Orthorhombic LiAuTe from first principles

LiAuTe was modelled from AgAuTe (Cmcm; itself made from AgCuS by substitution) by replacing Ag by Li.

Structure relaxed by PBEsol in the program VASP.

Computing times, on virtual CPUs of a shared server
Method | k-points | One run
PBEsol (VASP) | 10×10×5 | 2.1 min on 1 CPU
TPSS (VASP) | 10×10×5 | 7.7 min on 2 CPUs
One run is the wall time to compute the 6-atom cell from scratch, at fixed geometry with those k-points, plus any analysis of its bands, orbitals and charges, which differs between methods.

An atom moved by 1.1 Å as the cell relaxed, so its bonds may not be those that it was built with. A machine-learned potential finds that this structure, once disturbed, distorts and gains at least 79 meV per atom.

The crystal is orthorhombic (Cmcm). Its primitive cell in fractional coordinates:
a, b, c = 4.573, 4.573, 7.452 Å; α, β, γ = 90°, 90°, 118.96°
Li 0 0 0.5
Li 0 0 0
Te 0.3259 0.6741 0.75
Te 0.6741 0.3259 0.25
Au 0.3357 0.6643 0.25
Au 0.6643 0.3357 0.75

At 0 K, PBEsol finds it unstable, with imaginary vibration at the zone centre (down to 68i cm⁻¹). The machine-learned potential PET-OMat-S relaxes the crystal into a higher symmetry, or very nearly so.

Property | PBEsol
Formation energy (eV/atom) | −0.429
Volume per atom (Å³) | 22.72
Highest TO phonon at Γ (cm⁻¹) | 249

It has no band gap in PBEsol. Local-orbital PBE in the program CP2K has no result, as it relaxes the crystal to another structure.